Relaxed structures from a DFT study of interstitial Co in GeAsSe (Pnna)

They can include metastable forms and reference structures, such as a clean host or a free molecule. Learned potentials proposed many of the starting structures, and made any amorphous part.

A periodic cell (As32CoGe32Se32, charge +1, atomic moments summing to 1.9 μB), relaxed in r2SCAN+rVV10:
97
Lattice="10.1717 10.1885 0 10.1717 -10.1885 0 10.1717 0 -11.9088" pbc="T T T"
Se 15.644 -1.668 -10.656
Se 20.727 -1.628 -10.572
Se 25.818 -1.61 -10.594
Se 12.326 1.551 -10.643
Se 17.454 1.618 -10.6
Se 22.52 1.583 -10.57
Se 27.639 1.577 -10.581
Se 20.724 8.578 -10.591
As 13.142 -4.237 -10.354
As 23.297 -4.221 -10.362
As 14.885 4.229 -10.399
As 19.996 4.218 -10.354
As 18.23 5.961 -10.361
As 14.886 -5.986 -10.338
As 19.979 -5.992 -10.329
As 18.237 -4.246 -10.34
Ge 16.623 -0.088 -9.21
Ge 11.457 -0.017 -9.1
Ge 21.641 -0.029 -9.094
Ge 26.717 -0.011 -9.103
Ge 18.92 2.516 -8.96
Ge 13.748 2.553 -9.032
Ge 18.873 -7.658 -8.911
Ge 14.239 -2.561 -8.933
Ge 19.331 -2.587 -8.896
Ge 24.398 -2.553 -8.93
Ge 23.948 2.539 -8.916
Ge 19.312 7.635 -8.921
Ge 16.536 5.107 -8.777
Ge 16.558 -5.106 -8.741
Ge 21.649 -5.104 -8.739
Ge 21.651 5.098 -8.737
As 14.92 0.854 -7.721
As 8.044 -0.878 -7.495
As 13.156 -0.873 -7.486
As 18.218 -0.885 -7.504
As 23.314 -0.883 -7.487
As 9.801 0.859 -7.487
As 19.967 0.855 -7.498
As 25.052 0.871 -7.498
Se 17.459 -6.695 -7.251
Se 10.579 -3.479 -7.258
Se 15.656 -3.492 -7.265
Se 12.411 3.466 -7.287
Se 15.631 6.668 -7.261
Se 20.741 -3.533 -7.225
Se 22.552 3.511 -7.246
Se 17.626 3.628 -7.233
Co 16.079 2.165 -6.147
Se 14.857 -6.691 -4.629
Se 7.938 -3.524 -4.619
Se 13.04 -3.503 -4.617
Se 18.117 -3.497 -4.646
Se 9.789 3.512 -4.645
Se 19.942 3.506 -4.641
Se 13.047 6.698 -4.626
Se 14.82 3.445 -4.523
As 5.455 -0.868 -4.377
As 10.535 -0.867 -4.382
As 15.534 -0.91 -4.366
As 20.721 -0.856 -4.448
As 7.201 0.878 -4.394
As 12.278 0.879 -4.363
As 17.22 0.878 -4.377
As 22.467 0.896 -4.411
Ge 8.856 5.098 -3.163
Ge 8.855 -5.108 -3.134
Ge 13.945 -5.101 -3.137
Ge 13.916 5.163 -3.072
Ge 11.191 -7.626 -2.981
Ge 11.617 -2.55 -2.959
Ge 16.702 -2.558 -2.978
Ge 6.556 -2.533 -2.953
Ge 6.104 2.551 -2.966
Ge 11.181 2.574 -2.956
Ge 11.611 7.665 -2.982
Ge 19.052 0.018 -2.863
Ge 3.778 0.015 -2.789
Ge 8.871 0.019 -2.783
Ge 16.248 2.528 -2.816
Ge 13.912 -0.005 -2.728
As 10.491 6.014 -1.553
As 12.267 -5.961 -1.532
As 7.197 -5.936 -1.477
As 10.517 -4.218 -1.536
As 15.617 -4.219 -1.54
As 7.199 4.231 -1.548
As 12.232 4.268 -1.499
As 15.623 6.005 -1.509
Se 9.725 -8.571 -1.352
Se 18.096 -1.512 -1.351
Se 2.835 -1.563 -1.309
Se 7.978 -1.581 -1.297
Se 13.008 -1.609 -1.267
Se 4.691 1.601 -1.296
Se 9.766 1.621 -1.295
Se 14.811 1.567 -1.198

A periodic cell (As32CoGe32Se32, charge -1), relaxed in r2SCAN+rVV10:
97
Lattice="10.1717 10.1885 0 10.1717 -10.1885 0 10.1717 0 -11.9088" pbc="T T T"
Se 12.295 1.536 -10.837
Se 20.733 -1.574 -10.656
As 20.044 -6.032 -10.562
Se 15.626 -1.573 -10.641
Se 25.853 -1.576 -10.594
Se 17.463 1.599 -10.61
Se 22.555 1.595 -10.604
Se 17.562 -8.582 -10.509
Se 20.658 8.685 -10.548
As 18.246 -4.266 -10.409
As 13.152 -4.236 -10.373
As 23.362 -4.219 -10.397
As 19.974 4.227 -10.352
As 18.222 5.965 -10.351
As 14.905 -5.979 -10.346
As 14.865 4.17 -10.326
Ge 16.518 0.018 -9.133
Ge 21.639 -0.013 -9.135
Ge 26.755 0.006 -9.084
Ge 11.441 0.121 -9.075
Ge 19.303 -2.559 -9.016
Ge 24.429 -2.553 -8.953
Ge 14.228 -2.531 -8.964
Co 11.283 2.674 -8.996
Ge 19.036 -7.638 -8.864
Ge 21.683 -5.155 -8.866
Ge 18.875 2.543 -8.941
Ge 23.965 2.545 -8.932
Ge 13.612 2.57 -8.926
Ge 19.298 7.643 -8.908
Ge 16.602 -5.079 -8.78
Ge 16.54 5.075 -8.758
Ge 21.646 5.105 -8.757
As 18.213 -0.889 -7.559
As 14.827 0.918 -7.569
As 8.011 -0.916 -7.466
As 13.122 -0.852 -7.544
As 23.315 -0.885 -7.529
As 19.963 0.854 -7.533
As 25.054 0.874 -7.509
Se 20.715 -3.557 -7.387
Se 17.567 -6.614 -7.271
Se 10.562 -3.504 -7.258
Se 15.663 -3.475 -7.305
As 9.786 0.825 -7.338
Se 17.474 3.499 -7.269
Se 22.55 3.506 -7.273
Se 15.638 6.673 -7.266
Se 12.327 3.599 -7.051
Se 14.9 -6.685 -4.652
Se 14.882 3.497 -4.65
Se 19.991 3.52 -4.655
Se 7.99 -3.505 -4.647
Se 13.077 -3.51 -4.646
Se 18.155 -3.515 -4.649
Se 9.778 3.497 -4.634
Se 13.059 6.681 -4.647
As 17.379 0.868 -4.452
As 5.481 -0.87 -4.408
As 10.581 -0.873 -4.405
As 15.635 -0.879 -4.428
As 20.74 -0.877 -4.426
As 7.228 0.879 -4.417
As 12.32 0.884 -4.416
As 22.477 0.878 -4.409
Ge 8.9 -5.09 -3.154
Ge 13.977 -5.103 -3.157
Ge 13.975 5.093 -3.16
Ge 8.885 5.096 -3.143
Ge 11.206 -7.638 -2.976
Ge 6.577 -2.544 -2.988
Ge 11.674 -2.543 -2.976
Ge 16.738 -2.545 -2.998
Ge 6.14 2.556 -2.981
Ge 11.214 2.554 -2.984
Ge 16.316 2.55 -2.998
Ge 11.654 7.648 -2.983
Ge 3.811 0.007 -2.807
Ge 8.903 0.006 -2.812
Ge 13.988 0.011 -2.806
Ge 19.052 0.007 -2.846
As 10.567 -4.21 -1.551
As 15.636 -4.203 -1.558
As 12.301 4.233 -1.552
As 17.395 4.227 -1.554
As 10.557 5.983 -1.551
As 15.647 5.973 -1.568
As 12.306 -5.964 -1.542
As 7.208 4.241 -1.539
Se 9.752 -8.585 -1.343
Se 2.891 -1.576 -1.32
Se 7.986 -1.581 -1.326
Se 13.095 -1.584 -1.316
Se 18.147 -1.571 -1.344
Se 4.718 1.604 -1.32
Se 9.809 1.593 -1.313
Se 14.92 1.593 -1.318

A periodic cell (As32CoGe32Se32, atomic moments summing to 1.1 μB), relaxed in r2SCAN+rVV10:
97
Lattice="10.1717 10.1885 0 10.1717 -10.1885 0 10.1717 0 -11.9088" pbc="T T T"
As 19.902 -5.937 -10.58
Se 15.601 -1.591 -10.596
Se 20.704 -1.603 -10.634
Se 25.805 -1.644 -10.632
Se 27.601 1.505 -10.639
Se 17.465 1.562 -10.593
Se 22.532 1.571 -10.605
Se 20.726 8.614 -10.545
As 14.867 -5.982 -10.355
As 13.126 -4.232 -10.355
As 18.169 -4.213 -10.352
As 23.377 -4.249 -10.449
Se 12.215 1.693 -10.416
As 14.93 4.164 -10.376
As 18.243 5.94 -10.368
As 19.984 4.189 -10.348
Ge 26.692 -0.066 -9.125
Ge 16.568 -0.035 -9.106
Ge 21.619 -0.029 -9.131
Ge 18.773 -7.724 -8.965
Ge 19.302 -2.555 -8.951
Ge 24.392 -2.58 -8.964
Ge 11.425 -0.046 -8.962
Ge 21.643 -5.035 -8.928
Ge 14.218 -2.562 -8.913
Ge 18.874 2.523 -8.93
Ge 23.943 2.525 -8.94
Ge 13.852 2.557 -8.858
Ge 19.302 7.611 -8.913
Ge 16.528 -5.096 -8.755
Co 10.795 2.986 -8.771
Ge 16.566 5.082 -8.767
Ge 21.637 5.083 -8.744
As 7.977 -0.943 -7.494
As 18.234 -0.89 -7.496
As 23.291 -0.91 -7.532
As 14.925 0.846 -7.484
As 25.036 0.842 -7.527
As 19.977 0.859 -7.506
As 13.169 -0.89 -7.439
As 9.74 0.812 -7.375
Se 17.4 -6.729 -7.293
Se 20.774 -3.513 -7.339
Se 17.464 3.494 -7.272
Se 22.549 3.489 -7.264
Se 15.621 6.66 -7.284
Se 10.556 -3.515 -7.248
Se 15.627 -3.513 -7.248
Se 12.49 3.558 -7.171
Se 9.804 3.492 -4.654
Se 14.883 -6.702 -4.631
Se 7.978 -3.51 -4.635
Se 13.075 -3.512 -4.637
Se 18.159 -3.518 -4.644
Se 14.895 3.494 -4.634
Se 19.969 3.497 -4.637
Se 13.066 6.679 -4.638
As 5.471 -0.878 -4.394
As 10.566 -0.879 -4.404
As 15.659 -0.871 -4.395
As 20.736 -0.879 -4.404
As 7.213 0.872 -4.397
As 12.315 0.867 -4.413
As 17.402 0.878 -4.398
As 22.478 0.871 -4.406
Ge 8.895 5.08 -3.158
Ge 13.978 5.091 -3.152
Ge 8.889 -5.097 -3.146
Ge 13.975 -5.102 -3.147
Ge 11.216 -7.639 -2.974
Ge 6.57 -2.547 -2.972
Ge 11.661 -2.548 -2.975
Ge 16.754 -2.55 -2.979
Ge 6.123 2.543 -2.959
Ge 11.219 2.544 -2.986
Ge 16.307 2.548 -2.963
Ge 11.653 7.638 -2.976
Ge 3.801 0.001 -2.795
Ge 8.895 -0.001 -2.803
Ge 13.979 0.001 -2.798
Ge 19.075 0.002 -2.798
As 15.648 -4.216 -1.556
As 12.299 4.226 -1.553
As 10.552 5.97 -1.552
As 12.299 -5.96 -1.539
As 10.557 -4.21 -1.548
As 7.222 4.227 -1.545
As 17.386 4.233 -1.536
As 15.637 5.975 -1.549
Se 9.801 -8.589 -1.306
Se 2.887 -1.588 -1.309
Se 7.979 -1.584 -1.311
Se 13.076 -1.59 -1.311
Se 18.163 -1.589 -1.314
Se 4.697 1.593 -1.297
Se 9.799 1.6 -1.319
Se 14.88 1.597 -1.307

A periodic cell (As32CoGe32Se32, charge +2, atomic moments summing to 2.7 μB), relaxed in r2SCAN+rVV10:
97
Lattice="10.1717 10.1885 0 10.1717 -10.1885 0 10.1717 0 -11.9088" pbc="T T T"
Se 15.634 -1.608 -10.594
Se 20.709 -1.614 -10.584
Se 25.82 -1.618 -10.575
Se 12.364 1.56 -10.59
Se 22.528 1.574 -10.576
Se 27.637 1.575 -10.582
Se 17.383 1.625 -10.543
Se 20.781 8.52 -10.544
As 13.156 -4.22 -10.363
As 14.845 4.181 -10.359
As 19.968 4.199 -10.43
As 18.201 5.951 -10.44
As 14.88 -5.989 -10.319
As 19.964 -5.983 -10.332
As 18.216 -4.239 -10.336
As 23.295 -4.236 -10.326
Ge 11.463 -0.008 -9.08
Ge 16.529 -0.032 -9.083
Ge 21.631 -0.033 -9.099
Ge 26.705 0.002 -9.098
Ge 18.94 2.5 -8.998
Ge 19.215 7.658 -8.997
Ge 18.858 -7.645 -8.907
Ge 14.239 -2.552 -8.907
Ge 19.305 -2.564 -8.905
Ge 24.396 -2.551 -8.911
Ge 13.747 2.525 -8.908
Ge 23.94 2.525 -8.914
Ge 21.646 5.033 -8.826
Ge 16.519 5.133 -8.827
Ge 16.548 -5.098 -8.724
Ge 21.618 -5.099 -8.722
As 8.04 -0.868 -7.49
As 13.132 -0.884 -7.471
As 18.208 -0.883 -7.479
As 23.304 -0.878 -7.482
As 9.793 0.87 -7.486
As 14.862 0.86 -7.486
As 19.961 0.856 -7.498
As 25.049 0.874 -7.483
Se 10.452 -3.601 -7.287
Se 22.513 3.507 -7.261
Se 17.541 3.584 -7.291
Se 15.663 6.669 -7.257
Se 17.447 -6.694 -7.242
Se 15.644 -3.497 -7.237
Se 20.727 -3.495 -7.235
Se 12.354 3.491 -7.241
Co 19.082 5.084 -6.189
Se 14.883 -6.693 -4.648
Se 13.018 -3.53 -4.624
Se 18.163 -3.489 -4.628
Se 9.783 3.48 -4.636
Se 14.926 3.518 -4.629
Se 13.055 6.678 -4.648
Se 8.165 -3.488 -4.496
Se 19.792 3.477 -4.492
As 5.47 -0.862 -4.445
As 10.581 -0.883 -4.373
As 15.64 -0.873 -4.369
As 20.706 -0.879 -4.411
As 7.232 0.874 -4.417
As 12.306 0.876 -4.382
As 17.367 0.884 -4.379
As 22.472 0.854 -4.444
Ge 14.012 -5.082 -3.158
Ge 8.889 5.091 -3.158
Ge 13.94 5.08 -3.162
Ge 16.765 -2.533 -2.954
Ge 11.192 2.543 -2.96
Ge 6.134 2.552 -2.985
Ge 11.645 7.643 -2.987
Ge 11.328 -7.663 -2.93
Ge 8.89 -5.093 -2.876
Ge 6.466 -2.519 -2.944
Ge 11.675 -2.541 -2.924
Ge 16.284 2.553 -2.924
Ge 3.806 0.006 -2.815
Ge 8.892 0.003 -2.803
Ge 13.974 0.014 -2.771
Ge 19.06 0.016 -2.801
As 10.549 5.979 -1.558
As 12.38 -5.966 -1.514
As 15.656 -4.205 -1.54
As 7.221 4.226 -1.55
As 12.287 4.224 -1.54
As 15.564 5.994 -1.53
As 10.648 -4.208 -1.418
Se 7.976 -1.638 -1.352
As 17.293 4.234 -1.411
Se 9.798 -8.528 -1.344
Se 2.877 -1.568 -1.327
Se 13.097 -1.585 -1.276
Se 18.172 -1.56 -1.292
Se 4.726 1.585 -1.32
Se 9.774 1.587 -1.294
Se 14.85 1.616 -1.274

A periodic cell (As32CoGe32Se32, charge +1, atomic moments summing to 1.9 μB), relaxed in r2SCAN+rVV10:
97
Lattice="10.1717 10.1885 0 10.1717 -10.1885 0 10.1717 0 -11.9088" pbc="T T T"
Se 15.65 -1.581 -10.614
Se 20.709 -1.586 -10.6
Se 25.792 -1.649 -10.569
Se 12.351 1.588 -10.624
Se 17.462 1.627 -10.566
Se 22.554 1.564 -10.593
Se 27.605 1.558 -10.61
Se 20.742 8.581 -10.63
As 14.809 4.221 -10.453
As 18.295 5.942 -10.471
As 14.883 -5.976 -10.355
As 19.951 -5.981 -10.369
As 13.144 -4.223 -10.378
As 18.212 -4.228 -10.367
As 23.253 -4.207 -10.38
As 20.022 4.182 -10.373
Ge 11.457 -0.008 -9.136
Ge 16.543 0.006 -9.11
Ge 21.628 -0.009 -9.1
Ge 26.708 -0.023 -9.11
Ge 18.845 -7.654 -8.955
Ge 14.234 -2.544 -8.952
Ge 13.765 2.552 -8.97
Ge 16.55 5.096 -8.952
Ge 19.315 7.628 -8.979
Ge 24.344 -2.566 -8.915
Ge 19.297 -2.548 -8.937
Ge 23.957 2.54 -8.934
Ge 18.906 2.557 -8.917
Ge 16.546 -5.092 -8.756
Ge 21.605 -5.098 -8.763
Ge 21.657 5.101 -8.764
As 8.063 -0.884 -7.53
As 13.123 -0.878 -7.528
As 18.209 -0.868 -7.504
As 23.298 -0.873 -7.476
As 9.793 0.876 -7.538
As 14.853 0.881 -7.533
As 19.964 0.873 -7.484
As 25.052 0.869 -7.506
Se 15.841 6.719 -7.352
Se 17.454 -6.69 -7.279
Se 10.529 -3.514 -7.288
Se 15.64 -3.488 -7.276
Se 20.716 -3.496 -7.273
Se 12.388 3.524 -7.286
Se 17.265 3.495 -7.344
Se 22.549 3.507 -7.274
Co 16.484 5.097 -5.565
Se 14.876 -6.689 -4.661
Se 7.935 -3.553 -4.678
Se 13.067 -3.494 -4.656
Se 18.148 -3.5 -4.661
Se 9.791 3.499 -4.655
Se 14.892 3.535 -4.667
Se 19.95 3.506 -4.655
Se 13.072 6.684 -4.655
As 5.469 -0.858 -4.42
As 10.561 -0.867 -4.417
As 15.64 -0.869 -4.42
As 20.729 -0.867 -4.421
As 7.222 0.88 -4.425
As 12.294 0.879 -4.417
As 17.393 0.871 -4.424
As 22.475 0.882 -4.422
Ge 13.975 -5.09 -3.173
Ge 8.881 5.1 -3.172
Ge 8.906 -5.11 -3.129
Ge 13.945 5.123 -3.124
Ge 11.208 -7.635 -2.992
Ge 6.532 -2.52 -2.968
Ge 11.675 -2.525 -2.987
Ge 16.742 -2.54 -2.996
Ge 16.339 2.542 -2.965
Ge 6.125 2.559 -2.997
Ge 11.195 2.552 -2.982
Ge 11.658 7.66 -2.994
Ge 3.802 0.019 -2.812
Ge 8.896 0.022 -2.818
Ge 13.976 0.011 -2.819
Ge 19.067 0.007 -2.811
As 12.303 -5.956 -1.567
As 10.57 -4.194 -1.559
As 15.638 -4.206 -1.573
As 7.211 4.237 -1.564
As 10.546 5.992 -1.577
As 12.278 4.23 -1.541
As 17.39 4.235 -1.528
As 15.634 5.986 -1.541
Se 8.021 -1.619 -1.358
Se 9.782 -8.569 -1.326
Se 2.906 -1.585 -1.331
Se 13.072 -1.561 -1.315
Se 18.139 -1.57 -1.327
Se 4.721 1.603 -1.324
Se 9.791 1.6 -1.307
Se 14.845 1.654 -1.35

A periodic cell (As16CoGe16Se16, charge +1, atomic moments summing to 1.9 μB), relaxed in r2SCAN+rVV10:
49
Lattice="10.1717 0 0 0 10.1885 0 0 0 11.9088" pbc="T T T"
Se 7.218 1.561 1.337
Se 0.414 8.545 1.323
Se 2.214 1.559 1.358
Se 5.441 8.526 1.378
As 4.7 4.186 1.634
As 9.804 4.181 1.582
As 2.95 5.905 1.612
As 8.056 5.911 1.554
Ge 1.279 10.155 2.823
Ge 6.344 10.154 2.843
Ge 3.598 2.507 3.047
Ge 8.675 2.503 2.966
Ge 3.991 7.612 3.027
Ge 9.133 7.614 2.966
Ge 1.264 5.051 3.214
Ge 6.398 5.062 3.185
As 9.773 0.855 4.41
As 8.04 9.277 4.412
As 4.685 0.831 4.472
As 2.913 9.28 4.464
Se 2.183 3.474 4.703
Se 7.313 3.484 4.669
Se 0.329 6.657 4.669
Se 5.575 6.753 4.66
Co 5.362 6.182 7.093
Se 4.842 3.639 7.238
Se 2.823 6.548 7.192
Se 9.746 3.496 7.321
Se 7.86 6.665 7.279
As 7.279 0.942 7.533
As 2.123 0.955 7.512
As 0.417 9.348 7.516
As 5.502 9.406 7.505
Ge 3.731 5.036 8.815
Ge 8.863 5.116 8.792
Ge 1.548 7.681 8.917
Ge 0.98 2.556 9.005
Ge 6.186 2.604 8.98
Ge 6.502 7.723 8.99
Ge 3.801 0.075 9.087
Ge 8.903 -0.001 9.153
As 0.363 6.062 10.338
As 2.034 4.264 10.433
As 7.205 4.295 10.431
As 5.418 5.988 10.38
Se 4.652 1.712 10.564
Se 2.978 8.611 10.562
Se 7.993 8.582 10.63
Se 9.782 1.571 10.674

A periodic cell (As16CoGe16Se16, charge -1), relaxed in r2SCAN+rVV10:
49
Lattice="10.1717 0 0 0 10.1885 0 0 0 11.9088" pbc="T T T"
Se 2.152 1.6 1.317
Se 7.278 1.59 1.278
Se 0.341 8.587 1.306
Se 5.544 8.566 1.278
As 4.685 4.196 1.537
As 9.774 4.223 1.547
As 2.945 5.928 1.493
As 8.033 5.96 1.538
Ge 1.24 0.002 2.796
Ge 6.37 0.005 2.777
Ge 4.038 7.647 2.886
Ge 8.673 2.544 2.955
Ge 3.57 2.552 2.979
Ge 9.093 7.657 2.975
Ge 1.263 5.118 3.141
Ge 6.337 5.103 3.129
As 4.668 0.859 4.375
As 9.751 0.891 4.418
As 2.927 9.28 4.357
As 7.996 9.323 4.422
Se 2.167 3.53 4.642
Se 7.239 3.506 4.608
Se 0.341 6.697 4.638
Se 5.388 6.682 4.607
Se 7.821 6.633 7.188
Se 4.715 3.51 7.304
Se 9.595 3.458 7.259
Se 2.864 6.669 7.251
As 0.358 9.328 7.297
As 2.184 0.943 7.375
As 7.14 0.932 7.523
As 5.37 9.379 7.521
Ge 8.811 5.133 8.717
Ge 1.061 2.57 8.752
Ge 3.756 5.098 8.754
Ge 1.504 7.675 8.929
Ge 6.483 7.656 8.865
Ge 8.904 10.105 8.929
Ge 6.097 2.573 9.01
Co 1.624 9.829 9.303
Ge 3.814 10.139 9.262
As 2.036 4.218 10.299
As 0.349 5.983 10.269
As 7.16 4.317 10.37
As 5.399 6.019 10.352
Se 10.119 1.278 10.47
Se 7.981 8.56 10.472
Se 4.773 1.603 10.698
Se 2.926 8.534 10.907

A periodic cell (As32CoGe32Se32, atomic moments summing to 1 μB), relaxed in r2SCAN+rVV10:
97
Lattice="10.1717 10.1885 0 10.1717 -10.1885 0 10.1717 0 -11.9088" pbc="T T T"
Se 15.634 -1.589 -10.592
Se 20.7 -1.6 -10.579
Se 25.799 -1.597 -10.604
Se 12.368 1.605 -10.58
Se 17.449 1.591 -10.582
Se 22.509 1.594 -10.582
Se 27.626 1.596 -10.602
Se 20.717 8.607 -10.606
As 14.882 -5.978 -10.357
As 13.139 -4.23 -10.369
As 23.297 -4.23 -10.351
As 18.219 5.962 -10.354
As 19.972 -5.958 -10.333
As 18.222 -4.215 -10.338
As 14.881 4.222 -10.345
As 19.962 4.214 -10.349
Ge 11.454 0.004 -9.109
Ge 16.537 0.001 -9.098
Ge 21.621 -0.006 -9.098
Ge 26.709 0.002 -9.121
Ge 18.86 -7.635 -8.93
Ge 14.217 -2.547 -8.932
Ge 19.304 -2.548 -8.893
Ge 24.387 -2.547 -8.932
Ge 13.783 2.556 -8.916
Ge 18.859 2.551 -8.921
Ge 23.944 2.551 -8.934
Ge 19.311 7.648 -8.938
Ge 16.539 -5.092 -8.75
Ge 21.637 5.099 -8.763
Ge 21.638 -5.085 -8.725
Ge 16.544 5.111 -8.745
As 8.037 -0.866 -7.511
As 13.125 -0.868 -7.502
As 18.201 -0.864 -7.478
As 23.299 -0.873 -7.498
As 9.783 0.882 -7.509
As 14.87 0.88 -7.495
As 19.953 0.877 -7.498
As 25.041 0.878 -7.517
Se 17.441 -6.688 -7.266
Se 10.579 -3.476 -7.284
Se 15.626 -3.498 -7.262
Se 17.46 3.526 -7.256
Se 22.548 3.519 -7.269
Se 15.642 6.716 -7.262
Se 20.735 -3.487 -7.233
Se 12.401 3.527 -7.236
Se 8.127 -3.348 -4.792
Se 20.094 3.452 -4.751
Se 14.878 -6.661 -4.652
Se 13.062 -3.477 -4.652
Se 18.133 -3.476 -4.632
Se 9.782 3.527 -4.634
Se 13.065 6.681 -4.577
Se 15.174 3.775 -4.474
As 20.719 -0.871 -4.405
As 5.471 -0.796 -4.431
As 10.544 -0.843 -4.408
As 15.631 -0.838 -4.362
As 7.217 0.937 -4.413
As 12.293 0.902 -4.38
As 22.484 0.858 -4.414
As 17.353 0.928 -4.331
Co 16.904 5.497 -3.484
Ge 8.964 -5.139 -3.314
Ge 13.966 -5.068 -3.164
Ge 8.865 5.119 -3.145
Ge 11.247 -7.641 -2.997
Ge 6.507 -2.459 -2.987
Ge 11.626 -2.541 -2.996
Ge 16.735 -2.519 -2.957
Ge 6.111 2.589 -2.973
Ge 11.178 2.57 -2.959
Ge 13.938 5.173 -2.986
Ge 11.637 7.67 -2.95
Ge 3.805 0.022 -2.797
Ge 8.867 0.034 -2.803
Ge 13.933 0.004 -2.768
Ge 19.068 0.02 -2.793
Ge 16.331 2.518 -2.751
As 12.291 -5.937 -1.564
As 10.502 -4.237 -1.62
As 7.267 -5.941 -1.454
As 15.622 -4.191 -1.548
As 12.222 4.234 -1.489
As 7.198 4.255 -1.533
As 10.508 6.011 -1.529
As 5.451 -4.164 -1.431
Se 9.824 -8.572 -1.323
Se 13.013 -1.599 -1.304
Se 18.156 -1.564 -1.3
Se 2.868 -1.537 -1.292
Se 7.945 -1.55 -1.327
Se 4.689 1.639 -1.313
Se 9.77 1.611 -1.297
Se 14.741 1.614 -1.245

A periodic cell (As32CoGe32Se32, atomic moments summing to 1 μB), relaxed in r2SCAN+rVV10:
97
Lattice="10.1717 10.1885 0 10.1717 -10.1885 0 10.1717 0 -11.9088" pbc="T T T"
Se 25.931 -1.594 -10.665
Se 15.646 -1.627 -10.591
Se 20.688 -1.606 -10.584
Se 17.473 1.545 -10.61
Se 12.39 1.565 -10.568
Se 22.523 1.573 -10.604
Se 27.666 1.613 -10.598
Se 20.733 8.587 -10.608
As 14.895 4.17 -10.469
As 14.889 -5.988 -10.358
As 13.139 -4.248 -10.37
As 23.248 -4.24 -10.445
As 20.001 4.186 -10.38
As 18.285 5.962 -10.416
As 20.016 -5.947 -10.277
As 18.226 -4.248 -10.339
Ge 24.355 -2.508 -9.147
Ge 11.463 -0.024 -9.1
Ge 16.535 -0.015 -9.107
Ge 21.612 -0.012 -9.11
Ge 26.744 0.009 -9.138
Ge 18.875 2.528 -8.954
Ge 18.884 -7.64 -8.904
Ge 14.227 -2.581 -8.933
Ge 19.266 -2.539 -8.91
Ge 13.832 2.469 -8.912
Ge 23.943 2.533 -8.949
Ge 16.575 5.027 -8.911
Ge 19.328 7.627 -8.945
Ge 21.64 5.08 -8.761
Ge 16.546 -5.112 -8.742
Ge 21.555 -5.046 -8.584
Co 13.618 4.7 -8.418
As 23.326 -0.92 -7.57
As 8.041 -0.891 -7.526
As 13.118 -0.927 -7.496
As 18.199 -0.853 -7.49
As 14.869 0.803 -7.471
As 25.045 0.849 -7.544
As 9.792 0.852 -7.488
As 19.961 0.879 -7.499
Se 15.363 6.447 -7.424
Se 17.446 -6.703 -7.251
Se 10.555 -3.517 -7.271
Se 15.635 -3.517 -7.255
Se 17.45 3.516 -7.323
Se 22.545 3.489 -7.273
Se 20.595 -3.439 -7.158
Se 12.224 3.361 -7.1
Se 7.944 -3.52 -4.662
Se 19.949 3.492 -4.668
Se 14.883 -6.688 -4.641
Se 13.068 -3.496 -4.637
Se 18.138 -3.514 -4.636
Se 9.761 3.477 -4.621
Se 14.879 3.478 -4.642
Se 13.058 6.669 -4.646
As 5.471 -0.878 -4.408
As 10.555 -0.88 -4.395
As 15.645 -0.873 -4.389
As 20.733 -0.875 -4.41
As 7.215 0.871 -4.402
As 12.302 0.867 -4.393
As 17.389 0.877 -4.405
As 22.483 0.867 -4.424
Ge 8.876 -5.099 -3.175
Ge 13.973 -5.092 -3.154
Ge 13.971 5.08 -3.159
Ge 8.877 5.092 -3.143
Ge 11.21 -7.635 -3.01
Ge 6.559 -2.552 -2.983
Ge 11.653 -2.548 -2.972
Ge 16.742 -2.546 -2.971
Ge 11.202 2.544 -2.967
Ge 6.123 2.551 -2.973
Ge 16.301 2.551 -2.97
Ge 11.655 7.641 -2.983
Ge 3.805 0.003 -2.806
Ge 8.886 0 -2.794
Ge 13.977 0.004 -2.784
Ge 19.069 0.009 -2.807
As 12.294 -5.97 -1.564
As 10.543 -4.227 -1.569
As 12.295 4.229 -1.552
As 10.552 5.977 -1.556
As 15.632 5.969 -1.557
As 15.631 -4.205 -1.548
As 7.201 4.234 -1.537
As 17.389 4.234 -1.548
Se 9.816 -8.587 -1.325
Se 2.892 -1.586 -1.321
Se 7.971 -1.597 -1.32
Se 13.06 -1.589 -1.302
Se 18.177 -1.59 -1.323
Se 4.707 1.593 -1.31
Se 9.795 1.587 -1.297
Se 14.886 1.603 -1.3

A periodic cell (As16CoGe16Se16, atomic moments summing to 1.1 μB), relaxed in r2SCAN+rVV10:
49
Lattice="10.1717 0 0 0 10.1885 0 0 0 11.9088" pbc="T T T"
Se 0.384 8.682 1.19
Se 2.265 1.57 1.371
As 8.214 5.715 1.353
Se 5.588 8.507 1.441
Se 7.235 1.498 1.512
As 2.999 5.854 1.508
As 9.906 3.981 1.564
As 4.767 4.147 1.591
Ge 9.13 7.571 2.729
Ge 1.259 10.173 2.8
Ge 3.972 7.586 2.941
Ge 6.379 0 3.128
Ge 3.639 2.522 3.065
Ge 8.724 2.483 3.083
Ge 1.311 5.036 3.125
Ge 6.493 5.096 3.089
Co 6.998 7.923 3.399
As 2.861 9.213 4.415
As 9.887 0.88 4.489
Se 0.365 6.722 4.478
As 4.579 0.817 4.554
Se 2.272 3.581 4.704
Se 7.368 3.597 4.694
Se 5.405 6.617 4.656
As 8.066 9.42 4.804
Se 4.706 3.459 7.293
Se 9.824 3.469 7.314
Se 2.836 6.621 7.281
Se 8.002 6.649 7.28
As 7.244 0.889 7.543
As 5.493 9.313 7.498
As 2.146 0.865 7.582
As 0.411 9.282 7.556
Ge 3.786 5.054 8.768
Ge 8.889 5.063 8.785
Ge 6.578 7.632 8.92
Ge 1.033 2.524 9.017
Ge 6.129 2.542 8.98
Ge 1.51 7.627 8.989
Ge 3.848 10.177 9.139
Ge 8.902 10.179 9.147
As 5.46 5.967 10.335
As 2.124 4.224 10.416
As 7.194 4.233 10.394
As 0.378 5.957 10.387
Se 4.721 1.586 10.647
Se 3.003 8.541 10.613
Se 7.963 8.582 10.609
Se 9.766 1.584 10.668
